Relaxed structures: GeSb2S4

One point defect at a time was put into GeSb2S4: Sb-on-S antisite (site 1 of 4); S vacancy (site 3 of 4). The perfect cell has 28 atoms. Its lattice was held, and the atoms relaxed.

A neutral Sb-on-S antisite (site 1 of 4) in GeSb2S4 (R3m), 28-atom cell, relaxed in rev-vdW-DF2 (VASP):
{"group": "R3m", "cell": {"a": 7.729, "c": 37.679}, "sites": [["Ge", "3a", 0, 0, 0.5702], ["Ge", "9b", 0.172, 0.344, 0.9009], ["S", "3a", 0, 0, 0.1327], ["S", "3a", 0, 0, 0.289], ["S", "3a", 0, 0, 0.7113], ["S", "9b", 0.002, 0.501, 0.1339], ["S", "9b", 0.0035, 0.5017, 0.2918], ["S", "9b", 0.005, 0.5025, 0.7126], ["S", "9b", 0.009, 0.5045, 0.8714], ["Sb", "3a", 0, 0, 0.0011], ["Sb", "3a", 0, 0, 0.4297], ["Sb", "3a", 0, 0, 0.8612], ["Sb", "9b", 0.0001, 0.5001, 0.9968], ["Sb", "9b", 0.167, 0.3339, 0.7609]]}

A neutral S vacancy (site 3 of 4) in GeSb2S4 (R3m), 28-atom cell, relaxed in rev-vdW-DF2 (VASP):
27
Lattice="3.8643 6.6932 0 -7.7286 0 0 3.8643 -2.2311 12.5597" pbc="T T T"
Sb 3.845 6.691 0
Sb -0.021 6.44 0.177
S -5.774 1.051 1.747
S -3.874 4.504 1.682
S -1.985 1.055 1.752
Sb -1.837 5.576 3.457
Sb 1.815 5.585 3.481
Sb -3.88 2.258 3.633
Sb -0.018 2.31 3.644
S -0.019 0.032 4.89
S -3.879 0.034 5.025
S -1.939 3.324 5.083
S 1.907 3.323 5.089
S 3.851 4.486 7.639
S -1.941 1.11 7.674
S 1.912 1.108 7.673
S -0.015 4.506 7.657
Ge -1.95 -1.1 8.845
Ge 1.923 -1.102 8.842
Ge 3.85 2.242 8.832
Ge -0.015 2.239 8.877
S 3.85 0.023 10.929
S 1.912 3.348 11.008
S 5.784 3.347 11.004
S -0.018 0.068 11.068
Sb 1.962 1.184 12.425
Sb 5.738 1.177 12.41
